Computed properties of PrY (R-3m)

This crystal was derived from CeY (R-3m; itself made from Ce by substitution) by replacing Ce by La, then replacing La by Pr.

VASP relaxed the cell in PBE, with PBE PAW potentials (Y_sv, Pr), a 500 eV cutoff, Gaussian smearing of 0.1 eV. That geometry also served for r2SCAN (VASP). A copy was also relaxed with the machine-learned potential PET-OMat-S.

Computing times, on virtual CPUs of a shared server
Method | k-points | One run
PBE (VASP) | 12×12×12 | 4.7 min on 4 CPUs
r2SCAN (VASP) | 12×12×12 | 12 min on 4 CPUs
PET-OMat-S | n/a | under 1 s on 1 CPU
One run is the wall time to compute the 2-atom cell from scratch, at fixed geometry with those k-points, plus any analysis of its bands, orbitals and charges, which differs between methods.

The density of states is a broadened average over interpolated bands, and can be 20% or more from the value at the Fermi level itself. PBE: Without U the 4f levels lie too near the Fermi level. r2SCAN: Without U the 4f levels lie too near the Fermi level. The Fermi velocity is from interpolated bands, which at times puts it 10 to 20% too low. Bulk PrY was computed with parallel spins. At its relaxed geometry under PBE, the lower of two antiparallel starts ends about 30 meV per magnetic atom lower, so the moment, gap and stability given are not the ground state's.

The crystal is trigonal (R-3m). Its primitive cell in extended XYZ format, in Å:
2
Lattice="-1.7894 3.0993 0 1.7894 3.0993 0 -1.7894 -1.0331 -5.9018" pbc="T T T"
Y 0 0 0
Pr -1.789 1.033 -2.951

Property | Method and value
Formation energy (eV/atom) | PBE gives −0.009, PET-OMat-S gives 0.002
Spin moment per atom (μB) | PBE gives 1.32, r2SCAN gives 1.38
Volume per atom (Å³) | PBE gives 32.73, PET-OMat-S gives 34.11
Bulk modulus (GPa) | PET-OMat-S gives 34
Density of states at E_F (states/eV per atom) | PBE gives 3.51, r2SCAN gives 3.13
Mean Fermi velocity (10⁵ m/s) | PBE gives 1.2, r2SCAN gives 1.3

It has no band gap in PBE, and the states at the Fermi level are mainly Pr f. All-electron WC in the program FLEUR disagrees on the density of states at E_F, giving 6.33 states/eV per atom.

At 0 K, PET-OMat-S finds no imaginary vibration in a supercell of 64 atoms.